YFeC2 (Amm2)

This crystal was built from ErFeC2 (Amm2) by replacing Er by Y.

Our DFT code relaxed the cell in PBEsol, with our DFT code's soft PAW datasets, plane waves to 420 eV, Gaussian smearing of 0.1 eV. A copy was also relaxed with the hybrid HSE06 (our DFT code) and the machine-learned potential SevenNet-0.

Computing times, on virtual CPUs of a shared AMD EPYC server
Method | k-points | One run
PBEsol (our DFT code) | 10×10×10 | 1.8 min on 1 CPU
r2SCAN (VASP) | 10×10×10 | not given
HSE03 (our DFT code) | 8×8×8 | 3.4 min on 6 CPUs
HSE06 (our DFT code) | 8×8×8 | 2.6 min on 6 CPUs
SevenNet-0 | n/a | under 1 s on 1 CPU
PBEsol+DMFT (w2dynamics) | 14×14×14 | not given
One run is the wall time to compute the 4-atom cell from scratch, at fixed geometry with those k-points, plus any analysis of its bands, orbitals and charges, which differs between methods. DMFT's k-points and times are for primitive cells, which can have fewer atoms, and one run covers its bands and all the iterations of its loop.

The formation energy's elemental references include diamond-cubic C. HSE06 tends to make a metal's bands too wide and its moments too large, so a GGA is often nearer to measurement. The density of states is a broadened average over interpolated bands, and can be 20% or more from the value at the Fermi level itself. The spins were started parallel, and another order may lie lower.

data_YFeC2
_symmetry_space_group_name_H-M 'Amm2'
_symmetry_Int_Tables_number 38
_cell_length_a 3.608
_cell_length_b 4.497
_cell_length_c 5.816
_cell_angle_alpha 90
_cell_angle_beta 90
_cell_angle_gamma 90
loop_
_atom_site_label
_atom_site_fract_x
_atom_site_fract_y
_atom_site_fract_z
C1 0.5 0.1564 0.2902
Fe1 0.5 0 0.6054
Y1 0 0 0.9978

At 0 K, PBEsol finds no imaginary vibration at the zone centre, though r2SCAN in the program VASP finds it unstable against strain.

Property | Method and value
Formation energy (eV/atom) | PBEsol gives −0.358, SevenNet-0 gives −0.354
Spin moment per atom (μB) | PBEsol gives 0.19, HSE06 gives 0.50
Volume per atom (Å³) | PBEsol gives 11.80, SevenNet-0 gives 12.34
Bulk modulus (GPa) | PBEsol gives 177, SevenNet-0 gives 157
Density of states at E_F (states/eV per atom) | PBEsol gives 0.58, HSE06 gives 0.19

It has no band gap in PBEsol, and the states at the Fermi level are mainly Fe d. It has none in HSE03 or HSE06 either. SOGGA11 in the program VASP disagrees on the formation energy, giving −0.497 eV/atom. r2SCAN in our DFT code has no result, as its electronic state failed the program's own checks. Dynamical mean-field theory (PBEsol+DMFT in w2dynamics; U = 6.6 eV and J = 0.82 eV on Fe d) describes the paramagnet at 600 K. Such results depend on U and J. The paramagnet is a Fermi liquid. It has a mass enhancement of 1.5 and no large unscreened d moment.